Orthorhombic K2AuCoO4 from first principles

The starting structure is a calculated one from the Open Quantum Materials Database.

How was it computed?
We optimised the atoms and lattice with plane-wave HSE06 in our DFT code, keeping the symmetry. We then ran local-orbital PBEsol+U (SIESTA; U = 3.5 eV on Co 3d) on the result. For comparison we relaxed it with r2SCAN (our DFT code).

Computing times, on virtual CPUs of a shared AMD EPYC server
Method | k-points | One run
HSE06 (our DFT code) | 5×6×6 | 84 s on 6 CPUs
r2SCAN (our DFT code) | 5×6×6 | 1.9 min on 1 CPU
PBEsol+U (SIESTA) | 5×6×6 | not given
r2SCAN+rVV10 (our DFT code) | 5×6×6 | 55 s on 1 CPU
HISS (our DFT code) | 3×4×4 | 67 s on 2 CPUs
One run is the wall time to compute the 8-atom cell from scratch, at fixed geometry with those k-points, plus any analysis of its bands, orbitals and charges, which differs between methods.

Bulk K2AuCoO4 was computed with parallel spins. At its relaxed geometry under PBEsol, the lower of two antiparallel starts ends within 15 meV per magnetic atom, so the true order is left open.

Where are the atoms?
The crystal is orthorhombic (Amm2). Its primitive cell in POSCAR format:
K2AuCoO4
1.0
5.7162 0 0
0 2.2187 5.9268
0 -2.2187 5.9268
O K Co Au
4 2 1 1
Direct
0.227 0.403 0.403
0.773 0.403 0.403
0.2355 0.1914 0.1914
0.7645 0.1914 0.1914
0 0.9997 0.9997
0.5 0.5925 0.5925
0 0.2952 0.2952
0.5 0.2994 0.2994

K has 6 O at 2.64 to 2.93 Å; Co has 4 O at 1.82 Å; Au has 4 O at 1.98 to 1.99 Å.

What does the calculation predict?
Method | Band gap (eV) | Formation energy (eV/atom) | Spin moment per atom (μB) | Volume per atom (Å³)
HSE06 | 3.69 | −1.114 | 0.25 | 18.79
r2SCAN | 1.28 | −1.190 | 0.25 | 18.29
PBEsol+U | 0.14 | n/a | 0.50 | n/a

PBEsol+DMFT in the program w2dynamics has no result, as its self-consistent loop didn't settle.

What is known of its stability?
At 0 K, PBEsol in our DFT code finds no imaginary vibration at the zone centre.